Relaxed structures: NbWS2Se2

Sheets with different numbers of (100) layers were taken from layered NbWS2Se2, stacked as in the bulk. Indices refer to the conventional cell of the ordered crystal (C2/m). Each sheet stands free in vacuum, and its atoms and in-plane lattice relaxed.

NbWS2Se2 (C2/m), relaxed in rVV10:
{"group": "C2/m", "cell": {"a": 26.011, "b": 3.365, "c": 5.818, "beta": 100.61}, "sites": [["Nb", "4i", 0.1246, 0.5, 0.9551], ["S", "4i", 0.0643, 0, 0.7406], ["S", "4i", 0.183, 0.5, 0.3478], ["Se", "4i", 0.0571, 0.5, 0.2438], ["Se", "4i", 0.1935, 0, 0.8466], ["W", "4i", 0.1242, 0, 0.4661]]}

A sheet of NbWS2Se2 (C2/m), 1 layer, relaxed in r2SCAN+D3(BJ):
6
Lattice="5.7553 0 0 0 3.3283 0 0 0 16.4866" pbc="T T F"
Se 1.123 1.664 6.537
S 3.949 0 6.708
W 2.092 0 8.214
Nb 4.885 1.664 8.227
S 1.124 1.664 9.685
Se 3.944 0 9.961

A sheet of NbWS2Se2 (C2/m), 1 layer, relaxed in rVV10:
6
Lattice="5.8245 0 0 0 3.369 0 0 0 16.4866" pbc="T T F"
Se 1.135 1.684 6.498
S 3.998 0 6.69
W 2.112 0 8.214
Nb 4.95 1.684 8.227
S 1.136 1.684 9.708
Se 3.993 0 9.994

A sheet of NbWS2Se2 (C2/m), 2 layers, relaxed in r2SCAN+D3(BJ):
12
Lattice="5.7492 0 0 0 3.323 0 0 0 22.8625" pbc="T T F"
Se 1.134 1.662 6.557
S 3.953 0 6.724
W 2.098 0 8.238
Nb 4.894 1.662 8.247
S 1.134 1.662 9.712
Se 3.95 0 9.974
Se 5.155 1.662 12.889
S 2.222 0 13.151
Nb 4.212 0 14.615
W 1.258 1.662 14.624
S 5.152 1.662 16.139
Se 2.222 0 16.305

A sheet of NbWS2Se2 (C2/m), 2 layers, relaxed in rVV10:
12
Lattice="5.8217 0 0 0 3.3668 0 0 0 22.8625" pbc="T T F"
Se 1.148 1.683 6.493
S 4.006 0 6.679
W 2.122 0 8.212
Nb 4.962 1.683 8.221
S 1.148 1.683 9.71
Se 4.003 0 9.981
Se 5.217 1.683 12.881
S 2.25 0 13.153
Nb 4.258 0 14.642
W 1.276 1.683 14.65
S 5.214 1.683 16.183
Se 2.25 0 16.37
